Computed properties of SrBi2TiO6 (R32)

SrBi2TiO6 was modelled from SrAl2TiO6 (R32; itself made from LaAlO3 by substitution) by replacing Al by La, then replacing La by Bi.

How was it computed?
Structure relaxed by PBEsol in the program Quantum ESPRESSO. Also run on that structure: the hybrid r2SCAN0 (VASP). Relaxed separately: the machine-learned potential PET-OMat-S.

Computing times, on virtual CPUs of a shared server
Method | k-points | One run
PBEsol (Quantum ESPRESSO) | 6×6×6 | 2.1 min on 8 CPUs
LAK (VASP) | 6×6×6 | not given
r2SCAN0 (VASP) | 3×3×3 | not given
PET-OMat-S | n/a | under 1 s on 1 CPU
One run is the wall time to compute the 10-atom cell from scratch, at fixed geometry with those k-points, plus any analysis of its bands, orbitals and charges, which differs between methods.

A machine-learned potential finds that this structure, once disturbed, distorts and gains at least 176 meV per atom. Spin-orbit coupling is left out of the properties listed below, though the crystal holds Bi.

What does the calculation predict?
Property | Method and value
Band gap (eV) | PBEsol gives 0.71, r2SCAN0 gives 2.47
Formation energy (eV/atom) | PBEsol gives −1.913
Volume per atom (Å³) | PBEsol gives 16.13, PET-OMat-S gives 16.82
Harmonic-mean electron mass (m_e) | PBEsol gives 0.845
Harmonic-mean hole mass (m_e) | PBEsol gives 0.57
Highest TO phonon at Γ (cm⁻¹) | PET-OMat-S gives 692

In PBEsol the gap is direct; the valence edge is mainly O p and Bi s; the conduction edge is mainly Ti d.

What is known of its stability?
At 0 K, local-orbital BLYP in the program SIESTA finds it unstable, with imaginary vibration at the zone centre (down to 247i cm⁻¹).

Where are the atoms?
The crystal is trigonal (R32). Its primitive cell in extended XYZ format, in Å:
10
Lattice="3.0091 1.7373 5.1419 -3.0091 1.7373 5.1419 0 -3.4747 5.1419" pbc="T T T"
O 1.826 -0.312 5.142
O -1.183 -1.425 5.142
O -0.643 1.737 5.142
O 0.893 1.546 7.713
O -1.785 0 7.713
O 0.893 -1.546 7.713
Bi 0 0 11.498
Bi 0 0 3.928
Ti 0 0 7.713
Sr 0 0 0